Relaxed structures: WTi4C5

In WTi4C5, every Ti atom was replaced by Zr or Nb. Each began in the structure of WTi4C5, and the atoms and the lattice relaxed within its symmetry.

WZr4C5 (R-3m), relaxed in PBE (VASP):
{"group": "R-3m", "cell": {"a": 3.276, "c": 40.174}, "sites": [["C", "3a", 0, 0, 0], ["C", "6c", 0, 0, 0.1961], ["C", "6c", 0, 0, 0.4019], ["W", "3b", 0, 0, 0.5], ["Zr", "6c", 0, 0, 0.1023], ["Zr", "6c", 0, 0, 0.2992]]}

WNb4C5 (R-3m), relaxed in PBE (VASP):
{"group": "R-3m", "cell": {"a": 3.157, "c": 38.572}, "sites": [["C", "3a", 0, 0, 0], ["C", "6c", 0, 0, 0.1985], ["C", "6c", 0, 0, 0.4008], ["Nb", "6c", 0, 0, 0.1007], ["Nb", "6c", 0, 0, 0.2997], ["W", "3b", 0, 0, 0.5]]}

WNb4C5 (R-3m), relaxed in r2SCAN+rVV10 (VASP):
{"group": "R-3m", "cell": {"a": 3.164, "c": 38.655}, "sites": [["C", "3a", 0, 0, 0], ["C", "6c", 0, 0, 0.1979], ["C", "6c", 0, 0, 0.401], ["Nb", "6c", 0, 0, 0.1011], ["Nb", "6c", 0, 0, 0.2996], ["W", "3b", 0, 0, 0.5]]}

WZr4C5 (R-3m), held on the lattice of WTi4C5, relaxed in PBE (VASP):
{"group": "R-3m", "cell": {"a": 3.065, "c": 37.718}, "sites": [["C", "3a", 0, 0, 0], ["C", "6c", 0, 0, 0.1969], ["C", "6c", 0, 0, 0.4015], ["W", "3b", 0, 0, 0.5], ["Zr", "6c", 0, 0, 0.102], ["Zr", "6c", 0, 0, 0.2994]]}
